Relaxed structures: SrInVO4

In SrInVO4 at 5 GPa, every V atom was replaced by Ti or Fe. Each began in the structure of SrInVO4, and the atoms and the lattice relaxed at 5 GPa within its symmetry.

SrInVO4 (I4mm), at 5 GPa, relaxed in r2SCAN (VASP):
{"group": "I4mm", "cell": {"a": 3.762, "c": 12.486}, "sites": [["In", "2a", 0, 0, 0.3459], ["O", "2a", 0, 0, 0.1552], ["O", "2a", 0, 0, 0.8493], ["O", "4b", 0, 0.5, 0.0018], ["Sr", "2a", 0, 0, 0.6477], ["V", "2a", 0, 0, 0.9983]]}

SrInTiO4 (I4mm), at 5 GPa, relaxed in r2SCAN (VASP):
{"group": "I4mm", "cell": {"a": 3.803, "c": 12.51}, "sites": [["In", "2a", 0, 0, 0.3403], ["O", "2a", 0, 0, 0.1676], ["O", "2a", 0, 0, 0.8413], ["O", "4b", 0, 0.5, 0.0052], ["Sr", "2a", 0, 0, 0.6456], ["Ti", "2a", 0, 0, 0.9949]]}

SrInTiO4 (I4mm), at 5 GPa, relaxed in PBEsol (VASP):
{"group": "I4mm", "cell": {"a": 3.787, "c": 12.429}, "sites": [["In", "2a", 0, 0, 0.3408], ["O", "2a", 0, 0, 0.1673], ["O", "2a", 0, 0, 0.8407], ["O", "4b", 0, 0.5, 0.0055], ["Sr", "2a", 0, 0, 0.6454], ["Ti", "2a", 0, 0, 0.9948]]}
